Relaxed structures: Pt2AuAg

The amount of Ga in Pt2AuAg was varied, by putting it in place of one Au atom in cells of 32 and 16 atoms. In each cell the atoms and the lattice relaxed.

Ga substituting for Au in Pt2AuAg (P2/m), 12.5% Ga, relaxed in PBEsol (VASP):
{"group": "C2/m", "cell": {"a": 11.258, "b": 11.152, "c": 7.985, "beta": 90.99}, "sites": [["Ag", "8j", 0.1251, 0.1248, 0.2506], ["Ag", "8j", 0.1264, 0.3754, 0.2484], ["Au", "2b", 0, 0.5, 0], ["Au", "4f", 0.25, 0.25, 0.5], ["Au", "4g", 0, 0.248, 0], ["Au", "4i", 0.2496, 0, 0.5021], ["Ga", "2a", 0, 0, 0], ["Pt", "2c", 0, 0, 0.5], ["Pt", "2d", 0, 0.5, 0.5], ["Pt", "4e", 0.25, 0.25, 0], ["Pt", "4h", 0, 0.2506, 0.5], ["Pt", "4i", 0.2434, 0, 0.0026], ["Pt", "8j", 0.1212, 0.1237, 0.754], ["Pt", "8j", 0.1246, 0.3752, 0.75]]}

Ga substituting for Au in Pt2AuAg (P2/m), 25% Ga, relaxed in PBEsol (VASP):
{"group": "C2/m", "cell": {"a": 9.69, "b": 11.148, "c": 5.645, "beta": 125.06}, "sites": [["Ag", "8j", 0.2491, 0.1243, 0.9973], ["Au", "2b", 0, 0.5, 0], ["Au", "4g", 0, 0.2483, 0], ["Ga", "2a", 0, 0, 0], ["Pt", "2c", 0, 0, 0.5], ["Pt", "2d", 0, 0.5, 0.5], ["Pt", "4h", 0, 0.2507, 0.5], ["Pt", "8j", 0.2453, 0.1234, 0.489]]}
